Crystal record: Ta2NbN3 (Cm)

The starting structure is that of TaN (P-6m2), with 1/3 of the Ta replaced by Nb in one ordered arrangement.

We optimised the atoms and lattice with plane-wave r2SCAN in our DFT code, keeping the symmetry. For comparison we relaxed it with PBEsol (our DFT code), the machine-learned potential PET-OMAD-S and BEEF-vdW (VASP).

Computing times, on virtual CPUs of a shared AMD EPYC server
Method | k-points | One run
r2SCAN (our DFT code) | 13×13×6 | 2 min on 1 CPU
PBEsol (our DFT code) | 13×13×6 | 83 s on 1 CPU
BEEF-vdW (VASP) | 13×13×6 | not given
r2SCAN+SOC (our DFT code) | 13×13×6 | 2.5 min on 2 CPUs
HSE06 (our DFT code) | 11×11×5 | 1.7 min on 4 CPUs
PET-OMAD-S | n/a | under 1 s on 1 CPU
PBEsol+DMFT (w2dynamics) | 12×12×6 | not given
One run is the wall time to compute the 6-atom cell from scratch, at fixed geometry with those k-points, plus any analysis of its bands, orbitals and charges, which differs between methods. DMFT's k-points and times are for primitive cells, which can have fewer atoms, and one run covers its bands and all the iterations of its loop.

BEEF-vdW is a GGA with nonlocal correlation for dispersion forces, fitted with surface chemistry in mind. The density of states is a broadened average over interpolated bands, and can be 20% or more from the value at the Fermi level itself.

data_Ta2NbN3
_symmetry_space_group_name_H-M 'Cm'
_symmetry_Int_Tables_number 8
_cell_length_a 7.693
_cell_length_b 2.941
_cell_length_c 5.854
_cell_angle_alpha 90
_cell_angle_beta 101.98
_cell_angle_gamma 90
loop_
_atom_site_label
_atom_site_fract_x
_atom_site_fract_y
_atom_site_fract_z
N1 0.5548 0 0.8858
N2 0.2221 0 0.5578
N3 0.8898 0 0.2231
Nb1 0.1671 0 0.166
Ta1 0.8334 0 0.8343
Ta2 0.4996 0 0.4997

Property | r2SCAN | PBEsol | PET-OMAD-S | BEEF-vdW
Formation energy (eV/atom) | −1.336 | −1.335 | −1.359 | −1.085
Volume per atom (Å³) | 10.80 | 10.64 | 10.65 | 10.98
Bulk modulus (GPa) | n/a | 355 | 310 | n/a
Density of states at E_F (states/eV per atom) | 0.03 | 0.06 | n/a | 0.04
Shear modulus (GPa) | n/a | 247 | 199 | n/a
Debye temperature from elasticity (K) | n/a | 655 | 588 | n/a
Highest phonon at Γ (cm⁻¹) | n/a | 591 | 562 | n/a

It has no band gap in r2SCAN, and the states at the Fermi level are mainly Ta d and Nb d. It has none in HSE06 either. Dynamical mean-field theory (PBEsol+DMFT in w2dynamics; U = 3.1 eV and J = 0.48 eV on Nb d; a static U of 6 eV on N p) describes the paramagnet at 600 K. Such results depend on U and J, and some true Mott insulators stay metals. The paramagnet is a Fermi liquid. It has a mass enhancement of 1.0 and no large unscreened d moment.

At 0 K, PBEsol finds no imaginary vibration in a supercell of 300 atoms.